Relaxed structures: MnFe6Pt

Hydrostatic pressure was applied to MnFe6Pt. The atoms and the lattice relaxed at each pressure.

MnFe6Pt (Cmmm), at 1.5 GPa, spin-polarized, relaxed in PBE (VASP):
{"group": "Cmmm", "cell": {"a": 5.809, "b": 11.566, "c": 2.882}, "sites": [["Fe", "4j", 0, 0.2532, 0.5], ["Fe", "8p", 0.236, 0.1302, 0], ["Mn", "2d", 0, 0, 0.5], ["Pt", "2c", 0, 0.5, 0.5]]}

MnFe6Pt (Cmmm), at 3 GPa, spin-polarized, relaxed in PBE (VASP):
{"group": "Cmmm", "cell": {"a": 5.795, "b": 11.535, "c": 2.871}, "sites": [["Fe", "4j", 0, 0.2534, 0.5], ["Fe", "8p", 0.2355, 0.1302, 0], ["Mn", "2d", 0, 0, 0.5], ["Pt", "2c", 0, 0.5, 0.5]]}

MnFe6Pt (Cmmm), at 4.5 GPa, spin-polarized, relaxed in PBE (VASP):
{"group": "Cmmm", "cell": {"a": 5.782, "b": 11.507, "c": 2.861}, "sites": [["Fe", "4j", 0, 0.2536, 0.5], ["Fe", "8p", 0.2351, 0.1303, 0], ["Mn", "2d", 0, 0, 0.5], ["Pt", "2c", 0, 0.5, 0.5]]}
